Relaxed structures: BaCoSi

In BaCoSi, a fraction x of the Si atoms was replaced by Ge. Every composition used one cell of 12 atoms with 4 of these sites, and the atoms and the lattice relaxed.

BaCoSi (P4/nmm), spin-polarized, relaxed in PBEsol (VASP):
{"group": "P4/nmm", "origin": 2, "cell": {"a": 3.9, "c": 9.782}, "sites": [["Ba", "2c", 0.25, 0.25, 0.7091], ["Co", "2a", 0.25, 0.75, 0], ["Si", "2c", 0.25, 0.25, 0.1136]]}

BaCoGe (P4/nmm), relaxed in PBEsol (VASP):
{"group": "P4/nmm", "origin": 2, "cell": {"a": 3.99, "c": 9.732}, "sites": [["Ba", "2c", 0.25, 0.25, 0.2909], ["Co", "2a", 0.25, 0.75, 0], ["Ge", "2c", 0.25, 0.25, 0.8779]]}
